Relaxed structures: Na2ThF6

In Na2ThF6, one F atom in 18 (3-fold site) was replaced by O, S or Cl. All runs used one cell of 27 atoms, in which the atoms and the lattice relaxed.

Na2ThF6 (P321), relaxed in HSE06:
{"group": "P321", "cell": {"a": 6.015, "c": 3.841}, "sites": [["F", "3e", 0, 0.3752, 0], ["F", "3f", 0, 0.7491, 0.5], ["Na", "2d", "1/3", "2/3", 0.5981], ["Th", "1a", 0, 0, 0]]}

Na2ThF6 (P321), relaxed in r2SCAN+D3(BJ)-ATM:
{"group": "P321", "cell": {"a": 5.916, "c": 3.83}, "sites": [["F", "3e", 0, 0.3838, 0], ["F", "3f", 0, 0.7458, 0.5], ["Na", "2d", "1/3", "2/3", 0.5854], ["Th", "1a", 0, 0, 0]]}

O substituting for F (3-fold site) in Na2ThF6 (P321), 1 in 18, spin-polarized, relaxed in HSE06:
27
Lattice="-3.0068 -5.2022 -3.8433 -3.0397 5.226 -3.8498 6.047 -0.0168 -3.847" pbc="T T T"
F -1.497 -0.05 -9.663
F 0.806 -1.27 -9.608
F 0.771 1.325 -9.617
F 1.904 -3.238 -7.675
F -1.099 -1.939 -7.705
F -3.757 0.035 -7.729
Th 0.028 0.011 -7.695
F 2.281 -0.017 -7.662
F -1.176 1.92 -7.736
O 1.848 3.232 -7.683
Na 0.028 -3.492 -6.155
Na -3.009 1.72 -6.234
Na 3.032 1.75 -6.143
F -2.241 -3.889 -5.777
F 0.745 -1.303 -5.763
F -1.516 0.006 -5.772
F 0.74 1.313 -5.759
F -2.335 3.888 -5.739
Na -3.013 -1.725 -5.372
Na 3.003 -1.718 -5.388
Na -0.042 3.478 -5.322
Th -2.985 -5.162 -3.845
F -1.145 -1.956 -3.846
Th -0.021 0.003 -3.845
F 2.23 -0.017 -3.825
F -1.116 1.973 -3.84
F -1.512 0.04 -1.93

O substituting for F (3-fold site) in Na2ThF6 (P321), 1 in 18, spin-polarized, relaxed in PBEsol:
27
Lattice="-2.9934 -5.1652 -3.8093 -3.0331 5.2008 -3.8264 6.0257 -0.0167 -3.8173" pbc="T T T"
F -1.488 -0.057 -9.597
F 0.828 -1.243 -9.543
F 0.772 1.343 -9.531
F -1.079 -1.945 -7.665
F -3.727 0.06 -7.698
F -1.178 1.912 -7.674
F 1.892 -3.19 -7.605
Th 0.037 0.007 -7.636
F 2.29 0.001 -7.606
O 1.833 3.257 -7.604
Na -2.999 1.704 -6.152
Na 0.031 -3.478 -6.059
Na 3.011 1.768 -6.076
F -2.236 -3.847 -5.745
F 0.747 -1.299 -5.717
F -1.514 -0.005 -5.737
F 4.509 0.04 -5.733
F 0.741 1.305 -5.713
F -2.356 3.859 -5.69
Na -3.001 -1.711 -5.352
Na -0.056 3.457 -5.352
Na 2.998 -1.696 -5.344
Th -2.964 -5.109 -3.814
F -1.15 -1.96 -3.819
Th -0.035 0.003 -3.817
F 2.217 -0.044 -3.768
F -1.129 1.973 -3.833

O substituting for F (3-fold site) in Na2ThF6 (P321), 1 in 18, spin-polarized, relaxed in r2SCAN:
27
Lattice="-2.9663 -5.1277 -3.8411 -3.0112 5.1608 -3.851 5.9768 -0.0224 -3.8456" pbc="T T T"
F -1.492 -0.052 -9.661
F 0.816 -1.257 -9.607
F 0.773 1.329 -9.616
F 1.862 -3.161 -7.671
F -1.092 -1.946 -7.712
F -3.675 0.045 -7.743
Th 0.037 0.019 -7.694
F 2.303 -0.02 -7.651
F -1.189 1.933 -7.744
O 1.8 3.154 -7.673
Na -2.978 1.697 -6.22
Na 0.035 -3.45 -6.109
Na 2.99 1.732 -6.073
F -2.204 -3.82 -5.78
F 0.741 -1.296 -5.761
F -1.515 0.01 -5.777
F 4.465 0.018 -5.771
F 0.734 1.316 -5.753
F -2.313 3.82 -5.742
Na -2.974 -1.702 -5.401
Na 2.966 -1.695 -5.426
Na -0.053 3.435 -5.356
Th -2.945 -5.091 -3.845
F -1.154 -1.968 -3.849
Th -0.028 0.005 -3.845
F 2.238 -0.016 -3.826
F -1.126 1.987 -3.833

O substituting for F (3-fold site) in Na2ThF6 (P321), 1 in 18, spin-polarized, relaxed in r2SCAN+D3(BJ)-ATM:
27
Lattice="-2.9502 -5.0996 -3.8338 -2.997 5.1334 -3.8431 5.9471 -0.0238 -3.8385" pbc="T T T"
F 0.811 -1.255 -9.584
F -1.49 -0.052 -9.642
F 0.77 1.326 -9.6
F 1.847 -3.139 -7.659
F -1.094 -1.939 -7.69
F -3.647 0.038 -7.722
Th 0.039 0.024 -7.678
F -1.192 1.934 -7.734
O 1.783 3.119 -7.658
F 2.304 -0.022 -7.636
Na -2.966 1.687 -6.205
Na 0.038 -3.43 -6.086
Na 2.976 1.719 -6.04
F -2.186 -3.8 -5.766
F 0.74 -1.289 -5.751
F -1.51 0.016 -5.764
F 4.44 0.012 -5.761
F 0.731 1.318 -5.74
F -2.297 3.793 -5.733
Na -2.957 -1.694 -5.413
Na 2.951 -1.688 -5.436
Na -0.054 3.418 -5.349
Th -2.932 -5.069 -3.837
F -1.153 -1.968 -3.845
Th -0.026 0.006 -3.836
F 2.241 -0.01 -3.825
F -1.121 1.99 -3.815

S substituting for F (3-fold site) in Na2ThF6 (P321), 1 in 18, spin-polarized, relaxed in HSE06:
27
Lattice="-3.0729 -5.3233 -3.8887 -3.0136 5.2874 -3.8865 6.0861 0.0334 -3.8873" pbc="T T T"
F 0.75 1.297 -9.885
F 0.7 -1.316 -9.748
F -1.488 -0.054 -9.749
F 2.263 -0.318 -7.881
F -1.405 1.8 -7.883
Th 0.062 0.106 -7.785
S 1.645 2.846 -7.836
F 1.801 -3.362 -7.73
F -1.076 -1.864 -7.716
F -3.811 -0.122 -7.729
Na 2.999 -1.741 -6.291
Na -3.006 1.726 -6.293
Na 0.028 -3.498 -5.89
Na -3.042 -1.725 -5.887
F 0.796 -1.233 -5.788
F -1.466 0.072 -5.788
F 0.775 1.344 -5.775
F -2.298 -3.982 -5.686
Na 3.106 1.822 -5.374
Na 0.026 3.601 -5.371
F -1.12 -1.94 -3.858
Th 0.026 0.046 -3.87
F 2.247 0.309 -3.797
F -0.857 2.1 -3.796
F 0.78 -1.293 -1.959
F -1.51 0.029 -1.959
Th -0.004 -0.007 -0.01

S substituting for F (3-fold site) in Na2ThF6 (P321), 1 in 18, spin-polarized, relaxed in PBEsol:
27
Lattice="-3.0416 -5.269 -3.8702 -3.0197 5.2462 -3.8566 6.0534 0.0076 -3.8572" pbc="T T T"
F 0.749 1.295 -9.822
F 0.699 -1.315 -9.683
F -1.487 -0.055 -9.684
F 2.267 -0.32 -7.835
F -1.409 1.803 -7.839
S 1.605 2.777 -7.762
F 1.807 -3.338 -7.693
F -1.07 -1.855 -7.655
F -3.793 -0.104 -7.693
Th 0.067 0.115 -7.732
Th 3.023 5.236 -7.722
Na 2.979 -1.745 -6.225
Na -3.001 1.708 -6.23
Na 0.027 -3.468 -5.846
Na -3.015 -1.711 -5.841
F 0.798 -1.218 -5.754
F -1.454 0.083 -5.755
F -2.279 -3.949 -5.672
F 0.783 1.359 -5.719
Na 3.091 1.785 -5.354
Na 0 3.569 -5.351
F -1.121 -1.941 -3.861
Th 0.021 0.037 -3.84
F 2.244 0.266 -3.763
F -0.892 2.077 -3.761
F 0.761 -1.312 -1.939
F -1.516 0.004 -1.938

S substituting for F (3-fold site) in Na2ThF6 (P321), 1 in 18, spin-polarized, relaxed in r2SCAN:
27
Lattice="-3.0432 -5.2711 -3.8881 -2.9683 5.2283 -3.8886 6.0125 0.0434 -3.8891" pbc="T T T"
F 0.757 1.31 -9.893
F 0.702 -1.31 -9.744
F -1.485 -0.048 -9.744
F 2.278 -0.311 -7.896
F -1.407 1.817 -7.898
Th 0.066 0.112 -7.787
S 1.618 2.8 -7.827
F 1.76 -3.29 -7.731
F -1.082 -1.876 -7.711
F -3.729 -0.121 -7.731
Na 2.968 -1.723 -6.296
Na -2.976 1.709 -6.299
Na 0.015 -3.449 -5.892
Na -2.994 -1.712 -5.889
F 0.799 -1.224 -5.799
F -1.459 0.08 -5.8
F 4.493 0.059 -5.848
F 0.783 1.357 -5.752
F -2.196 3.92 -5.847
F -2.273 -3.938 -5.698
Na 3.065 1.813 -5.368
Na 0.038 3.561 -5.367
F -1.13 -1.956 -3.881
Th 0.023 0.041 -3.869
F 2.255 0.294 -3.788
F -0.872 2.101 -3.787
Th -0.006 -0.01 -0.01

S substituting for F (3-fold site) in Na2ThF6 (P321), 1 in 18, spin-polarized, relaxed in r2SCAN+D3(BJ)-ATM:
27
Lattice="-3.0301 -5.2478 -3.8823 -2.9496 5.1998 -3.8801 5.9786 0.0457 -3.8803" pbc="T T T"
F 0.754 1.306 -9.872
F 0.702 -1.308 -9.723
F -1.484 -0.047 -9.724
F 2.278 -0.305 -7.881
F -1.402 1.82 -7.882
Th 0.064 0.11 -7.771
S 1.609 2.784 -7.806
F 1.746 -3.261 -7.719
F -1.085 -1.88 -7.695
F -3.698 -0.119 -7.718
Na 2.951 -1.714 -6.279
Na -2.96 1.698 -6.281
Na 0.009 -3.431 -5.879
Na -2.976 -1.708 -5.877
F 0.795 -1.224 -5.79
F -1.457 0.077 -5.79
F 4.46 0.057 -5.834
F -2.181 3.89 -5.834
F -2.263 -3.919 -5.696
F 0.781 1.354 -5.738
Na 3.047 1.805 -5.359
Na 0.039 3.541 -5.358
F -1.132 -1.961 -3.879
Th 0.021 0.036 -3.861
F 2.253 0.281 -3.782
F -0.883 2.092 -3.782
Th -0.005 -0.009 -0.01

Cl substituting for F (3-fold site) in Na2ThF6 (P321), 1 in 18, relaxed in HSE06:
27
Lattice="-3.1348 -5.4297 -3.8593 -2.9097 5.2974 -3.8562 6.0425 0.1289 -3.8562" pbc="T T T"
F 0.706 -1.329 -9.659
F -1.504 -0.053 -9.659
F 0.737 1.277 -9.744
F 2.233 -0.234 -7.766
F -1.32 1.817 -7.766
Cl 1.762 3.052 -7.779
F 1.718 -3.356 -7.664
F -1.133 -1.962 -7.677
F -3.765 -0.19 -7.664
Th 0.008 0.014 -7.719
Na 3.017 -1.694 -6.155
Na -2.975 1.766 -6.155
Na -0.032 -3.528 -5.845
Na -3.039 -1.792 -5.845
F 0.739 1.28 -5.793
F 0.757 -1.3 -5.742
F -1.504 0.006 -5.742
F -2.339 -4.051 -5.65
Na 3.047 1.905 -5.424
Na 0.126 3.591 -5.424
Th -3.119 -5.402 -3.865
Th 0.02 0.035 -3.851
F -1.135 -1.966 -3.798
F 2.242 0.3 -3.826
F -0.861 2.092 -3.826
F 0.805 -1.254 -1.95
F -1.489 0.07 -1.95

Cl substituting for F (3-fold site) in Na2ThF6 (P321), 1 in 18, relaxed in PBEsol:
27
Lattice="-3.1055 -5.3789 -3.8319 -2.9078 5.264 -3.8309 6.0127 0.1138 -3.8309" pbc="T T T"
F 0.74 1.282 -9.681
F 0.714 -1.315 -9.596
F -1.495 -0.039 -9.595
F 2.243 -0.211 -7.713
Th 0.018 0.031 -7.667
F -1.304 1.837 -7.713
Cl 1.737 3.009 -7.712
F 1.73 -3.315 -7.625
F -1.123 -1.946 -7.627
F -3.736 -0.159 -7.625
Na 2.999 -1.688 -6.093
Na -2.961 1.754 -6.093
Na -0.031 -3.499 -5.794
Na -3.015 -1.776 -5.794
F 0.757 -1.292 -5.712
F -1.497 0.01 -5.712
F 0.74 1.282 -5.736
F -2.319 -4.016 -5.633
Na 3.033 1.882 -5.402
Na 0.113 3.568 -5.402
Th -3.09 -5.352 -3.839
F -1.136 -1.968 -3.792
Th 0.016 0.028 -3.823
F 2.242 0.262 -3.795
F -0.894 2.073 -3.795
F 0.791 -1.267 -1.929
F -1.493 0.051 -1.929

Cl substituting for F (3-fold site) in Na2ThF6 (P321), 1 in 18, relaxed in r2SCAN:
27
Lattice="-3.092 -5.3556 -3.8582 -2.8746 5.2325 -3.8617 5.9688 0.1268 -3.8617" pbc="T T T"
F 0.743 1.287 -9.773
F 0.715 -1.314 -9.66
F -1.496 -0.038 -9.66
F 2.257 -0.211 -7.781
F -1.312 1.849 -7.781
Cl 1.719 2.977 -7.774
F 1.691 -3.273 -7.678
F -1.127 -1.952 -7.677
F -3.681 -0.172 -7.678
Th 0.023 0.04 -7.725
Na 2.982 -1.68 -6.168
Na -2.946 1.742 -6.168
Na -0.04 -3.469 -5.846
Na -2.985 -1.769 -5.846
F 0.764 -1.286 -5.759
F -1.496 0.019 -5.759
F 0.745 1.29 -5.762
F -2.306 -3.994 -5.669
Na 3.01 1.887 -5.416
Na 0.129 3.55 -5.416
Th -3.081 -5.337 -3.866
Th 0.018 0.03 -3.851
F -1.144 -1.982 -3.83
F 2.255 0.281 -3.814
F -0.884 2.093 -3.814
F 0.792 -1.276 -1.949
F -1.501 0.048 -1.949

Cl substituting for F (3-fold site) in Na2ThF6 (P321), 1 in 18, relaxed in r2SCAN+D3(BJ)-ATM:
27
Lattice="-3.0751 -5.3262 -3.8504 -2.8592 5.2047 -3.855 5.937 0.1263 -3.855" pbc="T T T"
F 0.743 1.286 -9.756
F 0.716 -1.308 -9.642
F -1.491 -0.034 -9.642
F 2.26 -0.204 -7.767
F -1.307 1.855 -7.767
Cl 1.705 2.954 -7.755
F 1.685 -3.242 -7.668
F -1.124 -1.948 -7.662
F -3.65 -0.162 -7.668
Th 0.026 0.045 -7.71
Na 2.966 -1.672 -6.154
Na -2.931 1.733 -6.154
Na -0.043 -3.448 -5.83
Na -2.964 -1.761 -5.83
F 0.763 -1.281 -5.751
F -1.491 0.02 -5.751
F 4.436 0.168 -5.799
F -2.073 3.925 -5.799
F -2.293 -3.972 -5.668
F 0.745 1.29 -5.744
Na 2.995 1.877 -5.407
Na 0.128 3.532 -5.407
Th -3.065 -5.309 -3.859
F -1.146 -1.984 -3.833
Th 0.016 0.028 -3.842
F 2.255 0.267 -3.806
F -0.896 2.086 -3.806
